Relaxed structures: NiAsS

One point defect at a time was put into NiAsS: S vacancy; Ni vacancy; S-on-Ni antisite. The perfect cell has 24 atoms. Its lattice was held, and the atoms relaxed.

NiAsS (P213), relaxed in BEEF-vdW (VASP):
{"group": "P2_13", "cell": {"a": 5.754}, "sites": [["As", "4a", 0.1312, 0.1312, 0.1312], ["Ni", "4a", 0.2442, 0.2558, 0.7442], ["S", "4a", 0.1354, 0.6354, 0.8646]]}

A neutral S vacancy in NiAsS (P213), 24-atom cell, relaxed in r2SCAN (our DFT code):
{"group": "R3", "cell": {"a": 8.025, "c": 19.656}, "sites": [["As", "3a", 0, 0, 0.183], ["As", "3a", 0, 0, 0.6673], ["As", "9b", 0.0019, 0.2564, 0.9387], ["As", "9b", 0.0089, 0.2521, 0.4418], ["Ni", "3a", 0, 0, 0.3739], ["Ni", "3a", 0, 0, 0.873], ["Ni", "9b", 0.0085, 0.5132, 0.8767], ["Ni", "9b", 0.1625, 0.8273, 0.7099], ["S", "3a", 0, 0, 0.0666], ["S", "9b", 0.0899, 0.6789, 0.4787], ["S", "9b", 0.0917, 0.6815, 0.9773]]}

A neutral S vacancy in NiAsS (P213), 24-atom cell, relaxed in PBEsol (our DFT code):
{"group": "R3", "cell": {"a": 7.931, "c": 19.428}, "sites": [["As", "3a", 0, 0, 0.1851], ["As", "3a", 0, 0, 0.6661], ["As", "9b", 0.0051, 0.2505, 0.4412], ["As", "9b", 0.0798, 0.4096, 0.6048], ["Ni", "3a", 0, 0, 0.3724], ["Ni", "3a", 0, 0, 0.8718], ["Ni", "9b", 0.0043, 0.5143, 0.8773], ["Ni", "9b", 0.1606, 0.8227, 0.7106], ["S", "3a", 0, 0, 0.066], ["S", "9b", 0.089, 0.6762, 0.4788], ["S", "9b", 0.0903, 0.6794, 0.9779]]}

A neutral S vacancy in NiAsS (P213), 24-atom cell, relaxed in BEEF-vdW (VASP):
{"group": "R3", "cell": {"a": 8.137, "c": 19.933}, "sites": [["As", "3a", 0, 0, 0.183], ["As", "3a", 0, 0, 0.6661], ["As", "9b", 0.0019, 0.256, 0.9388], ["As", "9b", 0.0093, 0.2524, 0.4418], ["Ni", "3a", 0, 0, 0.3736], ["Ni", "3a", 0, 0, 0.8729], ["Ni", "9b", 0.0063, 0.513, 0.8769], ["Ni", "9b", 0.1617, 0.8272, 0.71], ["S", "3a", 0, 0, 0.067], ["S", "9b", 0.0903, 0.6793, 0.4787], ["S", "9b", 0.0925, 0.6822, 0.9774]]}

A neutral Ni vacancy in NiAsS (P213), 24-atom cell, relaxed in r2SCAN (our DFT code):
{"group": "R3", "cell": {"a": 8.025, "c": 19.656}, "sites": [["As", "3a", 0, 0, 0.184], ["As", "3a", 0, 0, 0.6851], ["As", "9b", 0.007, 0.2506, 0.9375], ["As", "9b", 0.0179, 0.258, 0.4397], ["Ni", "3a", 0, 0, 0.373], ["Ni", "9b", 0.1649, 0.8281, 0.2096], ["Ni", "9b", 0.1649, 0.8287, 0.7095], ["S", "3a", 0, 0, 0.0662], ["S", "3a", 0, 0, 0.568], ["S", "9b", 0.08, 0.6751, 0.4774], ["S", "9b", 0.0933, 0.6827, 0.9772]]}

A neutral Ni vacancy in NiAsS (P213), 24-atom cell, relaxed in PBEsol (our DFT code):
{"group": "R3", "cell": {"a": 7.931, "c": 19.428}, "sites": [["As", "3a", 0, 0, 0.1857], ["As", "3a", 0, 0, 0.6865], ["As", "9b", 0.0028, 0.2435, 0.9356], ["As", "9b", 0.014, 0.2567, 0.4392], ["Ni", "3a", 0, 0, 0.3717], ["Ni", "9b", 0.1629, 0.8242, 0.7097], ["Ni", "9b", 0.1645, 0.8258, 0.2101], ["S", "3a", 0, 0, 0.0653], ["S", "3a", 0, 0, 0.5669], ["S", "9b", 0.0806, 0.6721, 0.4788], ["S", "9b", 0.0912, 0.6796, 0.9776]]}

A neutral Ni vacancy in NiAsS (P213), 24-atom cell, relaxed in BEEF-vdW (VASP):
{"group": "R3", "cell": {"a": 8.137, "c": 19.933}, "sites": [["As", "3a", 0, 0, 0.184], ["As", "3a", 0, 0, 0.685], ["As", "9b", 0.0078, 0.2498, 0.9372], ["As", "9b", 0.0182, 0.2581, 0.4397], ["Ni", "3a", 0, 0, 0.3727], ["Ni", "9b", 0.1646, 0.8278, 0.7095], ["Ni", "9b", 0.1649, 0.8277, 0.2097], ["S", "3a", 0, 0, 0.0666], ["S", "3a", 0, 0, 0.5681], ["S", "9b", 0.0812, 0.6759, 0.4775], ["S", "9b", 0.0934, 0.6828, 0.9772]]}

A neutral S-on-Ni antisite in NiAsS (P213), 24-atom cell, relaxed in r2SCAN (our DFT code):
{"group": "R3", "cell": {"a": 8.025, "c": 19.656}, "sites": [["As", "3a", 0, 0, 0.1833], ["As", "3a", 0, 0, 0.6857], ["As", "9b", 0.0092, 0.2717, 0.9434], ["As", "9b", 0.0155, 0.2541, 0.4377], ["Ni", "3a", 0, 0, 0.3697], ["Ni", "9b", 0.1645, 0.8258, 0.7093], ["Ni", "9b", 0.1694, 0.3389, 0.2061], ["S", "3a", 0, 0, 0.0659], ["S", "3a", 0, 0, 0.5678], ["S", "3a", 0, 0, 0.8937], ["S", "9b", 0.0643, 0.674, 0.4728], ["S", "9b", 0.0878, 0.6784, 0.9753]]}

A neutral S-on-Ni antisite in NiAsS (P213), 24-atom cell, relaxed in PBEsol (our DFT code):
{"group": "R3", "cell": {"a": 7.931, "c": 19.428}, "sites": [["As", "3a", 0, 0, 0.1856], ["As", "3a", 0, 0, 0.6871], ["As", "9b", 0.0051, 0.2696, 0.9426], ["As", "9b", 0.0098, 0.2516, 0.4372], ["Ni", "3a", 0, 0, 0.3682], ["Ni", "9b", 0.1623, 0.8214, 0.7095], ["Ni", "9b", 0.1674, 0.8266, 0.2073], ["S", "3a", 0, 0, 0.065], ["S", "3a", 0, 0, 0.5666], ["S", "3a", 0, 0, 0.8886], ["S", "9b", 0.0644, 0.6716, 0.4738], ["S", "9b", 0.0863, 0.6753, 0.9759]]}

A neutral S-on-Ni antisite in NiAsS (P213), 24-atom cell, relaxed in BEEF-vdW (VASP):
{"group": "R3", "cell": {"a": 8.137, "c": 19.933}, "sites": [["As", "3a", 0, 0, 0.1832], ["As", "3a", 0, 0, 0.6856], ["As", "9b", 0.0097, 0.2724, 0.9436], ["As", "9b", 0.0157, 0.2536, 0.4375], ["Ni", "3a", 0, 0, 0.369], ["Ni", "9b", 0.1643, 0.8249, 0.7096], ["Ni", "9b", 0.1689, 0.8295, 0.206], ["S", "3a", 0, 0, 0.0662], ["S", "3a", 0, 0, 0.5681], ["S", "3a", 0, 0, 0.8942], ["S", "9b", 0.0647, 0.6744, 0.4727], ["S", "9b", 0.0874, 0.6782, 0.9752]]}
